Relaxed structures: La2Zr2S7

In La2Zr2S7, every La atom was replaced by Y or Lu. Each began in the structure of La2Zr2S7, and the atoms and the lattice relaxed within its symmetry.

La2Zr2S7 (Fd-3m), relaxed in r2SCAN (VASP):
{"group": "Fd-3m", "origin": 2, "cell": {"a": 12.997}, "sites": [["La", "16c", 0, 0, 0], ["S", "8a", 0.125, 0.125, 0.125], ["S", "48f", 0.0853, 0.375, 0.875], ["Zr", "16d", 0, 0, 0.5]]}

La2Zr2S7 (Fd-3m), relaxed in MS0 (VASP):
{"group": "Fd-3m", "origin": 2, "cell": {"a": 13.021}, "sites": [["La", "16c", 0, 0, 0], ["S", "8a", 0.125, 0.125, 0.125], ["S", "48f", 0.0856, 0.375, 0.875], ["Zr", "16d", 0, 0, 0.5]]}

Y2Zr2S7 (Fd-3m), unstable to distortion according to a learned potential, relaxed in PBEsol (VASP):
{"group": "Fd-3m", "origin": 2, "cell": {"a": 12.607}, "sites": [["S", "8a", 0.125, 0.125, 0.125], ["S", "48f", 0.0938, 0.375, 0.875], ["Y", "16c", 0, 0, 0], ["Zr", "16d", 0, 0, 0.5]]}

Y2Zr2S7 (Fd-3m), unstable to distortion according to a learned potential, relaxed in MS0 (VASP):
{"group": "Fd-3m", "origin": 2, "cell": {"a": 12.782}, "sites": [["S", "8a", 0.125, 0.125, 0.125], ["S", "48f", 0.0918, 0.375, 0.875], ["Y", "16c", 0, 0, 0], ["Zr", "16d", 0, 0, 0.5]]}

Lu2Zr2S7 (Fd-3m), unstable to distortion according to a learned potential, relaxed in r2SCAN (VASP):
{"group": "Fd-3m", "origin": 2, "cell": {"a": 12.652}, "sites": [["Lu", "16c", 0, 0, 0], ["S", "8a", 0.125, 0.125, 0.125], ["S", "48f", 0.0946, 0.375, 0.875], ["Zr", "16d", 0, 0, 0.5]]}

Lu2Zr2S7 (Fd-3m), unstable to distortion according to a learned potential, relaxed in PBEsol (VASP):
{"group": "Fd-3m", "origin": 2, "cell": {"a": 12.52}, "sites": [["Lu", "16c", 0, 0, 0], ["S", "8a", 0.125, 0.125, 0.125], ["S", "48f", 0.0966, 0.375, 0.875], ["Zr", "16d", 0, 0, 0.5]]}

Lu2Zr2S7 (Fd-3m), unstable to distortion according to a learned potential, relaxed in MS0 (VASP):
{"group": "Fd-3m", "origin": 2, "cell": {"a": 12.651}, "sites": [["Lu", "16c", 0, 0, 0], ["S", "8a", 0.125, 0.125, 0.125], ["S", "48f", 0.0955, 0.375, 0.875], ["Zr", "16d", 0, 0, 0.5]]}

Lu2Zr2S7 (Fd-3m), held on the lattice of La2Zr2S7, relaxed in r2SCAN (VASP):
{"group": "Fd-3m", "origin": 2, "cell": {"a": 12.998}, "sites": [["Lu", "16c", 0, 0, 0], ["S", "8a", 0.125, 0.125, 0.125], ["S", "48f", 0.0912, 0.375, 0.875], ["Zr", "16d", 0, 0, 0.5]]}

Lu2Zr2S7 (Fd-3m), held on the lattice of La2Zr2S7, relaxed in PBEsol (VASP):
{"group": "Fd-3m", "origin": 2, "cell": {"a": 12.841}, "sites": [["Lu", "16c", 0, 0, 0], ["S", "8a", 0.125, 0.125, 0.125], ["S", "48f", 0.0933, 0.375, 0.875], ["Zr", "16d", 0, 0, 0.5]]}

Lu2Zr2S7 (Fd-3m), held on the lattice of La2Zr2S7, relaxed in MS0 (VASP):
{"group": "Fd-3m", "origin": 2, "cell": {"a": 13.021}, "sites": [["Lu", "16c", 0, 0, 0], ["S", "8a", 0.125, 0.125, 0.125], ["S", "48f", 0.0917, 0.375, 0.875], ["Zr", "16d", 0, 0, 0.5]]}
